Crystal record: ZnCd3Al4As4O4 (P1)

ZnCd3Al4As4O4 was derived from ZnAlNO (Pca21) by replacing N by As, then replacing 75% of the Zn by Cd in an ordered pattern.

Our DFT code relaxed the cell in HSE06, with our DFT code's soft PAW datasets, plane waves to 420 eV, Gaussian smearing of 0.02 eV, and energies, forces and stresses corrected to twice the k-points along each axis by r2SCAN's change. That geometry also served for G0W0@r2SCAN (VASP).

Computing times, on virtual CPUs of a shared AMD EPYC server
Method | k-points | One run
HSE06 (our DFT code) | 3×3×3 | 1.7 min on 2 CPUs
r2SCAN (our DFT code) | 4×4×4 | 2.8 min on 1 CPU
G0W0@r2SCAN (VASP) | 2×2×2 | not given
evGW@r2SCAN (VASP) | 2×2×2 | not given
One run is the wall time to compute the 16-atom cell from scratch, at fixed geometry with those k-points, plus any analysis of its bands, orbitals and charges, which differs between methods. Semilocal runs correct the energies, forces and stresses of HSE06 (our DFT code) for a coarse k-mesh, and a single run's time leaves them out.

The G0W0@r2SCAN gap is rough, as its basis and k-mesh aren't fully converged. The HSE06 k-mesh is coarse, which can put its gap about 0.05 eV off.

The crystal is triclinic (P1). Its primitive cell in POSCAR format:
ZnCd3Al4As4O4
1.0
6.529 -0.0969 0.05
-0.1124 7.142 -0.1446
0.0479 -0.1205 6.271
As O Al Zn Cd
4 4 4 1 3
Direct
0.1013 0.6386 0.3561
0.9073 0.3444 0.8493
0.4105 0.632 0.854
0.5983 0.3621 0.3484
0.0716 0.1331 0.3661
0.9434 0.8745 0.9214
0.3964 0.1294 0.911
0.5791 0.8728 0.4154
0.0551 0.6567 0.9731
0.9509 0.3404 0.4592
0.4539 0.657 0.4723
0.5446 0.3381 0.9674
0.1018 0.1126 0.0385
0.8969 0.8947 0.5554
0.3801 0.115 0.5445
0.6087 0.8986 0.0557

Property | HSE06 | G0W0@r2SCAN
Band gap (eV) | 1.18 | 1.29
Formation energy (eV/atom) | −1.045 | n/a
Volume per atom (Å³) | 18.26 | n/a

In HSE06 the gap is indirect. evGW@r2SCAN tends to overestimate gaps. The self-consistent evGW@r2SCAN in the program VASP gives a band gap of 1.40 eV. PBEsol in our DFT code disagrees on the band gap, giving 0.39 eV. BLYP in the program VASP disagrees on the band gap, giving 0.46 eV. r2SCAN+rVV10 in our DFT code has no result, as its relaxation didn't settle in 14 steps. The machine-learned potential MACE-MPA-0+D3(BJ) has no result, as it relaxes the crystal to another structure.

At 0 K, HSE06 finds no imaginary vibration at the zone centre.